Relaxed structures: Fe4N

In Fe4N, every Fe atom was replaced by Mn, Ni or Ga. Each began in the structure of Fe4N, and the atoms and the lattice relaxed within its symmetry.

Fe4N (Pm-3m), spin-polarized, relaxed in vdW-DF-C09 (SIESTA):
{"group": "Pm-3m", "cell": {"a": 3.72}, "sites": [["Fe", "1a", 0, 0, 0], ["Fe", "3c", 0, 0.5, 0.5], ["N", "1b", 0.5, 0.5, 0.5]]}

Mn4N (Pm-3m), spin-polarized, relaxed in vdW-DF-C09 (SIESTA):
{"group": "Pm-3m", "cell": {"a": 3.698}, "sites": [["Mn", "1a", 0, 0, 0], ["Mn", "3c", 0, 0.5, 0.5], ["N", "1b", 0.5, 0.5, 0.5]]}

Ni4N (Pm-3m), spin-polarized, relaxed in PBEsol (VASP):
{"group": "Pm-3m", "cell": {"a": 3.675}, "sites": [["N", "1b", 0.5, 0.5, 0.5], ["Ni", "1a", 0, 0, 0], ["Ni", "3c", 0, 0.5, 0.5]]}

Ni4N (Pm-3m), spin-polarized, relaxed in vdW-DF-C09 (SIESTA):
{"group": "Pm-3m", "cell": {"a": 3.685}, "sites": [["N", "1b", 0.5, 0.5, 0.5], ["Ni", "1a", 0, 0, 0], ["Ni", "3c", 0, 0.5, 0.5]]}

Ga4N (Pm-3m), unstable to distortion according to a learned potential, relaxed in PBEsol (VASP):
{"group": "Pm-3m", "cell": {"a": 4.286}, "sites": [["Ga", "1a", 0, 0, 0], ["Ga", "3c", 0, 0.5, 0.5], ["N", "1b", 0.5, 0.5, 0.5]]}

Ga4N (Pm-3m), unstable to distortion according to a learned potential, relaxed in vdW-DF-C09 (SIESTA):
{"group": "Pm-3m", "cell": {"a": 4.356}, "sites": [["Ga", "1a", 0, 0, 0], ["Ga", "3c", 0, 0.5, 0.5], ["N", "1b", 0.5, 0.5, 0.5]]}

Ga4N (Pm-3m), held on the lattice of Fe4N, relaxed in PBEsol (VASP):
{"group": "Pm-3m", "cell": {"a": 3.7}, "sites": [["Ga", "1a", 0, 0, 0], ["Ga", "3c", 0, 0.5, 0.5], ["N", "1b", 0.5, 0.5, 0.5]]}

Ga4N (Pm-3m), held on the lattice of Fe4N, relaxed in vdW-DF-C09 (SIESTA):
{"group": "Pm-3m", "cell": {"a": 3.72}, "sites": [["Ga", "1a", 0, 0, 0], ["Ga", "3c", 0, 0.5, 0.5], ["N", "1b", 0.5, 0.5, 0.5]]}
